Relaxed structures: TiPdNi4

A uniaxial stress strained TiPdNi4 along [001]. Positive strain is tensile. The atoms and the rest of the lattice relaxed, so that the only stress is the imposed one.

TiPdNi4 (F-43m), relaxed in PBEsol (VASP):
{"group": "F-43m", "cell": {"a": 6.566}, "sites": [["Ni", "16e", 0.1248, 0.1248, 0.6248], ["Pd", "4c", 0.25, 0.25, 0.25], ["Ti", "4a", 0, 0, 0]]}

TiPdNi4 (F-43m), relaxed in vdW-DF2 (VASP):
{"group": "F-43m", "cell": {"a": 6.824}, "sites": [["Ni", "16e", 0.125, 0.125, 0.375], ["Pd", "4d", 0.25, 0.25, 0.75], ["Ti", "4a", 0, 0, 0]]}

TiPdNi4 (F-43m), -2.4% uniaxial strain along [001], relaxed in r2SCAN (VASP):
{"group": "I-4m2", "cell": {"a": 4.7, "c": 6.437}, "sites": [["Ni", "8i", 0, 0.249, 0.3748], ["Pd", "2d", 0, 0.5, 0.75], ["Ti", "2a", 0, 0, 0]]}

TiPdNi4 (F-43m), -2.4% uniaxial strain along [001], relaxed in PBEsol (VASP):
{"group": "I-4m2", "cell": {"a": 4.679, "c": 6.408}, "sites": [["Ni", "8i", 0, 0.2491, 0.6252], ["Pd", "2c", 0, 0.5, 0.25], ["Ti", "2a", 0, 0, 0]]}

TiPdNi4 (F-43m), -2.4% uniaxial strain along [001], relaxed in vdW-DF2 (VASP):
{"group": "I-4m2", "cell": {"a": 4.865, "c": 6.66}, "sites": [["Ni", "8i", 0, 0.2494, 0.3743], ["Pd", "2d", 0, 0.5, 0.75], ["Ti", "2a", 0, 0, 0]]}

TiPdNi4 (F-43m), -1.2% uniaxial strain along [001], relaxed in r2SCAN (VASP):
{"group": "I-4m2", "cell": {"a": 4.681, "c": 6.516}, "sites": [["Ni", "8i", 0, 0.2493, 0.375], ["Pd", "2d", 0, 0.5, 0.75], ["Ti", "2a", 0, 0, 0]]}

TiPdNi4 (F-43m), -1.2% uniaxial strain along [001], relaxed in PBEsol (VASP):
{"group": "I-4m2", "cell": {"a": 4.66, "c": 6.487}, "sites": [["Ni", "8i", 0, 0.2494, 0.375], ["Pd", "2d", 0, 0.5, 0.75], ["Ti", "2a", 0, 0, 0]]}

TiPdNi4 (F-43m), -1.2% uniaxial strain along [001], relaxed in vdW-DF2 (VASP):
{"group": "I-4m2", "cell": {"a": 4.844, "c": 6.742}, "sites": [["Ni", "8i", 0, 0.2497, 0.3747], ["Pd", "2d", 0, 0.5, 0.75], ["Ti", "2a", 0, 0, 0]]}

TiPdNi4 (F-43m), +1.2% uniaxial strain along [001], relaxed in r2SCAN (VASP):
{"group": "I-4m2", "cell": {"a": 4.647, "c": 6.674}, "sites": [["Ni", "8i", 0, 0.2497, 0.3754], ["Pd", "2d", 0, 0.5, 0.75], ["Ti", "2a", 0, 0, 0]]}

TiPdNi4 (F-43m), +1.2% uniaxial strain along [001], relaxed in PBEsol (VASP):
{"group": "I-4m2", "cell": {"a": 4.626, "c": 6.644}, "sites": [["Ni", "8i", 0, 0.2498, 0.3754], ["Pd", "2d", 0, 0.5, 0.75], ["Ti", "2a", 0, 0, 0]]}

TiPdNi4 (F-43m), +1.2% uniaxial strain along [001], relaxed in vdW-DF2 (VASP):
{"group": "I-4m2", "cell": {"a": 4.807, "c": 6.906}, "sites": [["Ni", "8i", 0, 0.2503, 0.3753], ["Pd", "2d", 0, 0.5, 0.75], ["Ti", "2a", 0, 0, 0]]}

TiPdNi4 (F-43m), +2.4% uniaxial strain along [001], relaxed in r2SCAN (VASP):
{"group": "I-4m2", "cell": {"a": 4.63, "c": 6.753}, "sites": [["Ni", "8i", 0, 0.2499, 0.3756], ["Pd", "2d", 0, 0.5, 0.75], ["Ti", "2a", 0, 0, 0]]}

TiPdNi4 (F-43m), +2.4% uniaxial strain along [001], relaxed in PBEsol (VASP):
{"group": "I-4m2", "cell": {"a": 4.61, "c": 6.723}, "sites": [["Ni", "8i", 0, 0.2499, 0.3755], ["Pd", "2d", 0, 0.5, 0.75], ["Ti", "2a", 0, 0, 0]]}

TiPdNi4 (F-43m), +2.4% uniaxial strain along [001], relaxed in vdW-DF2 (VASP):
{"group": "I-4m2", "cell": {"a": 4.79, "c": 6.988}, "sites": [["Ni", "8i", 0, 0.2506, 0.3755], ["Pd", "2d", 0, 0.5, 0.75], ["Ti", "2a", 0, 0, 0]]}

TiPdNi4 (F-43m), +2.4% uniaxial strain along [001], other dimensions held, relaxed in r2SCAN (VASP):
{"group": "I-4m2", "cell": {"a": 4.663, "c": 6.753}, "sites": [["Ni", "8i", 0, 0.2498, 0.3755], ["Pd", "2d", 0, 0.5, 0.75], ["Ti", "2a", 0, 0, 0]]}

TiPdNi4 (F-43m), +2.4% uniaxial strain along [001], other dimensions held, relaxed in PBEsol (VASP):
{"group": "I-4m2", "cell": {"a": 4.643, "c": 6.723}, "sites": [["Ni", "8i", 0, 0.2499, 0.3755], ["Pd", "2d", 0, 0.5, 0.75], ["Ti", "2a", 0, 0, 0]]}

TiPdNi4 (F-43m), +2.4% uniaxial strain along [001], other dimensions held, relaxed in vdW-DF2 (VASP):
{"group": "I-4m2", "cell": {"a": 4.825, "c": 6.988}, "sites": [["Ni", "8i", 0, 0.2505, 0.3754], ["Pd", "2d", 0, 0.5, 0.75], ["Ti", "2a", 0, 0, 0]]}
